Relaxed structures: HfTaNb4N6

In HfTaNb4N6, one N atom in 12 (next to 1 Hf, 3 Nb and 2 Ta) was replaced by C, O or P. All runs used one cell of 24 atoms, in which the atoms and the lattice relaxed.

HfTaNb4N6 (Pm), relaxed in PBEsol:
{"group": "Pm", "cell": {"a": 2.982, "b": 5.502, "c": 7.887, "beta": 100.89}, "sites": [["Hf", "1a", 0.445, 0, 0.8901], ["N", "2c", 0.0013, 0.2553, 0.0024], ["N", "2c", 0.3309, 0.2519, 0.6619], ["N", "2c", 0.6676, 0.2503, 0.3351], ["Nb", "1a", 0.1131, 0, 0.2262], ["Nb", "1b", 0.2219, 0.5, 0.4439], ["Nb", "1b", 0.5559, 0.5, 0.1116], ["Nb", "1b", 0.8886, 0.5, 0.7772], ["Ta", "1a", 0.7761, 0, 0.5522]]}

C substituting for N (next to 1 Hf, 3 Nb and 2 Ta) in HfTaNb4N6 (Pm), 1 in 12, relaxed in r2SCAN:
24
Lattice="0 -6.0111 0.0001 -5.5435 -3.0055 -0.0036 -0.0052 1.5029 -7.8043" pbc="T T T"
Hf -5.546 -3.005 -6.968
Hf -0.009 -3.006 -6.952
Nb -2.789 -4.502 -6.053
Nb -2.789 -1.508 -6.054
N -4.158 -6.011 -5.164
C -4.149 -3.005 -5.17
N -1.388 -3.005 -5.171
N -1.4 0 -5.153
Ta -5.53 -7.524 -4.313
Ta -5.53 -4.499 -4.312
Nb -2.772 -6.011 -3.463
Nb -2.78 -3.005 -3.469
N -4.157 -7.508 -2.612
N -4.156 -4.514 -2.612
N -1.389 -4.517 -2.615
N -1.39 -1.494 -2.614
Nb -0.007 -3.007 -1.774
Nb -0.002 0.001 -1.774
Nb -2.772 -4.509 -0.871
Nb -2.767 -1.501 -0.872
N -4.137 -6.017 -0.026
N -1.412 -6.004 -0.023
N -4.135 -2.999 -0.026
N -1.411 -3.013 -0.024

C substituting for N (next to 1 Hf, 3 Nb and 2 Ta) in HfTaNb4N6 (Pm), 1 in 12, relaxed in PBEsol:
24
Lattice="0 -5.9823 -0.0003 -5.4847 -2.9911 -0.0036 -0.0048 1.4952 -7.7725" pbc="T T T"
Hf -5.488 -2.992 -6.933
Hf -0.008 -2.992 -6.921
Nb -2.757 -4.482 -6.034
Nb -2.756 -1.5 -6.035
C -4.102 -2.991 -5.151
N -1.376 -2.991 -5.15
N -4.11 -5.983 -5.145
N -1.388 0 -5.134
Ta -5.473 -7.486 -4.296
Ta -5.473 -4.48 -4.295
Nb -2.744 -5.982 -3.45
Nb -2.749 -2.991 -3.455
N -4.113 -7.473 -2.598
N -4.113 -4.492 -2.599
N -1.374 -4.495 -2.599
N -1.374 -1.487 -2.599
Nb -0.007 -2.993 -1.759
Nb -0.002 0 -1.758
Nb -2.744 -4.487 -0.872
Nb -2.738 -1.494 -0.871
N -4.09 -5.987 -0.029
N -1.399 -5.975 -0.029
N -4.089 -2.986 -0.029
N -1.398 -2.998 -0.029

O substituting for N (next to 1 Hf, 3 Nb and 2 Ta) in HfTaNb4N6 (Pm), 1 in 12, relaxed in r2SCAN:
24
Lattice="0 -5.9819 0.0003 -5.6024 -2.991 0.004 0.0054 1.4958 -7.7556" pbc="T T T"
Hf -5.59 -5.982 -6.883
Hf -0.017 0.001 -6.908
Nb -2.774 -4.511 -6.046
Nb -2.774 -1.47 -6.047
N -4.184 -5.982 -5.133
O -4.196 -2.991 -5.128
N -1.422 -2.991 -5.134
N -1.396 0.001 -5.138
Ta -0.025 -4.462 -4.271
Ta -0.024 -1.519 -4.271
Nb -2.801 -5.981 -3.45
Nb -2.776 -2.991 -3.416
N -4.192 -7.484 -2.614
N -4.192 -4.48 -2.614
N -1.406 -4.484 -2.596
N -1.405 -1.497 -2.598
Nb -5.596 -2.99 -1.756
Nb -5.594 -5.983 -1.748
Nb -2.805 -4.488 -0.857
Nb -2.809 -1.494 -0.868
N -4.168 -5.976 -0.004
N -1.429 -5.986 -0.013
N -4.169 -2.997 0
N -1.431 -2.987 -0.012

O substituting for N (next to 1 Hf, 3 Nb and 2 Ta) in HfTaNb4N6 (Pm), 1 in 12, relaxed in PBEsol:
24
Lattice="0 -5.9607 -0.0005 -5.5297 -2.9804 0.0041 0.006 1.4895 -7.7329" pbc="T T T"
Hf -5.518 -5.962 -6.867
Hf -0.016 -0.001 -6.891
Nb -2.737 -4.497 -6.03
Nb -2.738 -1.465 -6.03
N -4.131 -5.961 -5.117
O -4.141 -2.981 -5.11
N -1.406 -2.981 -5.12
N -1.373 0 -5.121
Ta -0.024 -4.447 -4.259
Ta -0.024 -1.515 -4.258
Nb -2.763 -5.961 -3.439
Nb -2.739 -2.981 -3.405
N -4.139 -7.456 -2.602
N -4.139 -4.466 -2.601
N -1.385 -4.469 -2.583
N -1.384 -1.492 -2.584
Nb -5.52 -5.962 -1.739
Nb -5.522 -2.98 -1.747
Nb -2.768 -4.472 -0.857
Nb -2.773 -1.488 -0.868
N -4.116 -5.955 -0.01
N -1.409 -5.965 -0.022
N -4.117 -2.986 -0.007
N -1.411 -2.977 -0.02

P substituting for N (next to 1 Hf, 3 Nb and 2 Ta) in HfTaNb4N6 (Pm), 1 in 12, relaxed in r2SCAN:
24
Lattice="0.0012 -6.0771 -0.0006 -5.6359 -3.0375 0.0084 0.0119 1.5186 -7.8915" pbc="T T T"
Hf -0.043 0.002 -7.164
Hf -5.601 -6.077 -7.006
Nb -2.74 -4.629 -6.179
Nb -2.739 -1.45 -6.183
N -4.219 -6.077 -5.219
P -4.207 -3.038 -5.229
N -1.376 -3.039 -5.241
N -1.442 0 -5.177
Ta -0.06 -4.496 -4.301
Ta -0.059 -1.582 -4.295
Nb -2.836 -6.077 -3.5
Nb -2.745 -3.041 -3.394
N -4.224 -7.583 -2.624
N -4.224 -4.571 -2.616
N -1.416 -4.589 -2.603
N -1.415 -1.487 -2.608
Nb -5.627 -6.088 -1.772
Nb -5.624 -3.026 -1.794
Nb -2.823 -4.565 -0.87
Nb -2.825 -1.511 -0.892
N -1.428 -6.055 -0.05
N -4.196 -6.094 -0.024
N -1.43 -3.06 -0.049
N -4.199 -3.02 -0.03

P substituting for N (next to 1 Hf, 3 Nb and 2 Ta) in HfTaNb4N6 (Pm), 1 in 12, relaxed in PBEsol:
24
Lattice="0.0008 -6.0523 -0.0007 -5.5708 -3.0254 0.0066 0.0096 1.5121 -7.8564" pbc="T T T"
Hf -0.049 0.001 -7.124
Hf -5.54 -6.053 -6.981
Nb -2.707 -4.614 -6.156
Nb -2.706 -1.441 -6.16
N -4.169 -6.052 -5.197
P -4.157 -3.025 -5.207
N -1.372 -3.026 -5.22
N -1.419 0 -5.156
Ta -0.064 -4.473 -4.283
Ta -0.061 -1.58 -4.279
Nb -2.805 -6.052 -3.483
Nb -2.708 -3.028 -3.376
N -4.176 -7.554 -2.613
N -4.176 -4.551 -2.606
N -1.399 -4.575 -2.583
N -1.398 -1.477 -2.588
Nb -5.563 -6.062 -1.763
Nb -5.556 -3.016 -1.783
Nb -2.795 -4.547 -0.868
Nb -2.793 -1.505 -0.889
N -1.413 -6.027 -0.061
N -1.417 -3.051 -0.06
N -4.149 -6.067 -0.028
N -4.151 -3.009 -0.033
